Relaxed structures: CuBiSe2

In CuBiSe2, every Se atom was replaced by S or Te. Each began in the structure of CuBiSe2, and the atoms and the lattice relaxed within its symmetry.

CuBiSe2 (R-3m), unstable to distortion according to a learned potential, relaxed in r2SCAN (VASP):
{"group": "R-3m", "cell": {"a": 4.034, "c": 19.091}, "sites": [["Bi", "3a", 0, 0, 0], ["Cu", "3b", 0, 0, 0.5], ["Se", "6c", 0, 0, 0.2379]]}

CuBiSe2 (R-3m), unstable to distortion according to a learned potential, relaxed in PBEsol (VASP):
{"group": "R-3m", "cell": {"a": 3.982, "c": 18.835}, "sites": [["Bi", "3a", 0, 0, 0], ["Cu", "3b", 0, 0, 0.5], ["Se", "6c", 0, 0, 0.2355]]}

CuBiSe2 (R-3m), unstable to distortion according to a learned potential, relaxed in LDA (CP2K):
{"group": "R-3m", "cell": {"a": 3.952, "c": 18.804}, "sites": [["Bi", "3a", 0, 0, 0], ["Cu", "3b", 0, 0, 0.5], ["Se", "6c", 0, 0, 0.2351]]}

CuBiS2 (R-3m), unstable to distortion according to a learned potential, relaxed in LDA (CP2K):
{"group": "R-3m", "cell": {"a": 3.809, "c": 17.948}, "sites": [["Bi", "3a", 0, 0, 0], ["Cu", "3b", 0, 0, 0.5], ["S", "6c", 0, 0, 0.2348]]}

CuBiTe2 (R-3m), unstable to distortion according to a learned potential, relaxed in PBEsol (VASP):
{"group": "R-3m", "cell": {"a": 4.167, "c": 20.514}, "sites": [["Bi", "3a", 0, 0, 0], ["Cu", "3b", 0, 0, 0.5], ["Te", "6c", 0, 0, 0.2351]]}

CuBiTe2 (R-3m), unstable to distortion according to a learned potential, relaxed in LDA (CP2K):
{"group": "R-3m", "cell": {"a": 4.154, "c": 20.478}, "sites": [["Bi", "3a", 0, 0, 0], ["Cu", "3b", 0, 0, 0.5], ["Te", "6c", 0, 0, 0.2354]]}

CuBiS2 (R-3m), held on the lattice of CuBiSe2, relaxed in r2SCAN (VASP):
{"group": "R-3m", "cell": {"a": 4.034, "c": 19.091}, "sites": [["Bi", "3a", 0, 0, 0], ["Cu", "3b", 0, 0, 0.5], ["S", "6c", 0, 0, 0.2421]]}

CuBiS2 (R-3m), held on the lattice of CuBiSe2, relaxed in PBEsol (VASP):
{"group": "R-3m", "cell": {"a": 3.982, "c": 18.833}, "sites": [["Bi", "3a", 0, 0, 0], ["Cu", "3b", 0, 0, 0.5], ["S", "6c", 0, 0, 0.2392]]}

CuBiS2 (R-3m), held on the lattice of CuBiSe2, relaxed in LDA (CP2K):
{"group": "R-3m", "cell": {"a": 3.952, "c": 18.808}, "sites": [["Bi", "3a", 0, 0, 0], ["Cu", "3b", 0, 0, 0.5], ["S", "6c", 0, 0, 0.2375]]}
